CsKBr2 (Fm-3m)

This crystal was modelled from RbKCl2 (Fm-3m) by replacing Cl by Br, then replacing Rb by Cs.

r2SCAN: meta-GGA DFT (our DFT code), gave the structure
PBEsol: plane-wave DFT (our DFT code), relaxed for itself
WC+SOC: all-electron DFT with the Wu-Cohen GGA (Elk), at the r2SCAN geometry
RPA@r2SCAN: random-phase approximation (VASP), at the r2SCAN geometry

Computing times, on virtual CPUs of a shared AMD EPYC server
Method | k-points | One run
r2SCAN (our DFT code) | 6×6×6 | 14 s on 1 CPU
PBEsol (our DFT code) | 6×6×6 | 12 s on 1 CPU
WC+SOC (Elk) | 6×6×6 | not given
LAK (VASP) | 6×6×6 | not given
mTASK (VASP) | 6×6×6 | not given
HSE06 (Quantum ESPRESSO) | 3×3×3 | not given
DD-RSH-CAM (our DFT code) | 3×3×3 | 21 s on 1 CPU
RPA@r2SCAN (VASP) | n/a | not given
HSE06+BSE (VASP) | 6×6×6 | not given
One run is the wall time to compute the 4-atom cell from scratch, at fixed geometry with those k-points, plus any analysis of its bands, orbitals and charges, which differs between methods. One run of DD-RSH-CAM (our DFT code) leaves out the run for its permittivity. The time of a method with +BSE in its name includes its semilocal bands and screening, but not the run whose gap it borrows. The RPA's time for a cell covers about twenty starts of its program, on the primitive cell and several k-meshes, which count as one run.

The formation energy's elemental references include the Br2 molecule. The RPA's numerical error is about 5 meV per atom in a crystal with a clear gap and 15 in one without, or at times three times that, so it doesn't resolve smaller differences.

Cubic, Fm-3m (No. 225), with a = 8.363 Å
Br 8c (1/4, 1/4, 1/4)
K 4b (0, 0, 1/2)
Cs 4a (0, 0, 0)

Property | Method and value
Band gap (eV) | r2SCAN gives 4.87, PBEsol gives 4.13, WC+SOC gives 3.94
Formation energy (eV/atom) | r2SCAN gives −2.044, PBEsol gives −1.830, RPA@r2SCAN gives −2.061
Volume per atom (Å³) | r2SCAN gives 36.56, PBEsol gives 34.85
Mean static permittivity | r2SCAN gives 9.4, PBEsol gives 10.2
Bulk modulus (GPa) | PBEsol gives 17
Harmonic-mean electron mass (m_e) | r2SCAN gives 0.339, PBEsol gives 0.314, WC+SOC gives 0.322
Harmonic-mean hole mass (m_e) | r2SCAN gives 1.27, PBEsol gives 1.13
Long-wavelength refractive index | r2SCAN gives 1.67, PBEsol gives 1.75

In r2SCAN the gap is indirect; the valence edge is mainly Br p; the conduction edge is mainly Cs s, K s and Br s. mTASK in the program VASP disagrees on the harmonic-mean electron mass, giving 0.680 m_e. The hybrid DD-RSH-CAM in our DFT code disagrees on the band gap, giving 7.07 eV. Excitons were added by the Bethe-Salpeter equation (HSE06+BSE, in VASP), on PBEsol bands moved rigidly to the gap of HSE06. The equation's k-mesh and limited bands can put its refractive index 5% off, or 10% near the absorption edge. HSE06's gap is often 1 to 3 eV too narrow in a wide-gap crystal, and about 1 eV in a thin film, which puts the excitons too low by as much, and an index up to 15% too high. In HSE06+BSE, the mean refractive index at 589 nm is 1.91. The cohesive energies that follow leave out zero-point motion and spin-orbit coupling. Auxiliary-field quantum Monte Carlo (AFQMC, in our DFT code with VASP) gives a cohesive energy of 3.08 ± 0.06 eV/atom at the r2SCAN geometry, while PBEsol gives 2.95, r2SCAN gives 3.00, Hartree-Fock gives 2.25 and the RPA on Hartree-Fock's orbitals gives 2.94.

At 0 K, r2SCAN finds no imaginary vibration at the zone centre.